Relaxed structures: FeCo2Se4

Films of FeCo2Se4 with (001) faces were cut to different thicknesses. Each has the bulk's composition, and bare surfaces. Indices refer to the conventional cell of the ordered crystal (C2/m). The in-plane lattice was held at the bulk's, and all atoms relaxed.

The (001) surface of FeCo2Se4 (C2/m), 5.4 Å film, spin-polarized, relaxed in PBE (VASP):
7
Lattice="3.5416 0 0 -1.7708 6.1191 0 0 0 17.8901" pbc="T T F"
Se 1.771 2.122 6.746
Se 0 4.582 8.052
Co 1.771 0.674 8.448
Fe 1.771 3.01 8.945
Co 1.771 5.346 9.442
Se 0 1.438 9.838
Se 1.771 3.898 11.144

The (001) surface of FeCo2Se4 (C2/m), 10.7 Å film, spin-polarized, relaxed in PBE (VASP):
14
Lattice="3.5416 0 0 -1.7708 6.1191 0 0 0 23.2651" pbc="T T F"
Se 1.771 1.89 6.771
Se 0 4.467 8.315
Co 1.771 0.539 8.538
Fe 1.771 3.027 8.775
Se 0 1.459 9.672
Co 1.771 5.273 10.246
Se 1.771 3.303 11.493
Se 0 5.728 11.772
Co 0 3.758 13.019
Se 0 1.452 13.593
Fe 0 6.003 14.49
Co 1.771 2.373 14.727
Se 1.771 4.564 14.95
Se 1.771 1.022 16.494

The (001) surface of FeCo2Se4 (C2/m), 16.1 Å film, spin-polarized, relaxed in PBE (VASP):
21
Lattice="3.5416 0 0 -1.7708 6.1191 0 0 0 28.6401" pbc="T T F"
Se 1.771 2.025 6.79
Se 0 4.484 8.36
Co 1.771 0.567 8.471
Fe 1.771 3.065 8.894
Se 0 1.452 9.574
Co 1.771 5.362 10.299
Se 1.771 3.274 11.403
Se 0 5.817 11.822
Co 0 3.731 12.861
Se 0 1.655 14.122
Fe 0 6.02 14.32
Se 1.771 4.266 14.518
Co 1.771 2.191 15.779
Se 1.771 0.105 16.818
Se 0 2.647 17.237
Co 0 0.56 18.341
Se 1.771 4.47 19.066
Fe 0 2.857 19.746
Co 0 5.355 20.169
Se 1.771 1.438 20.28
Se 0 3.897 21.851
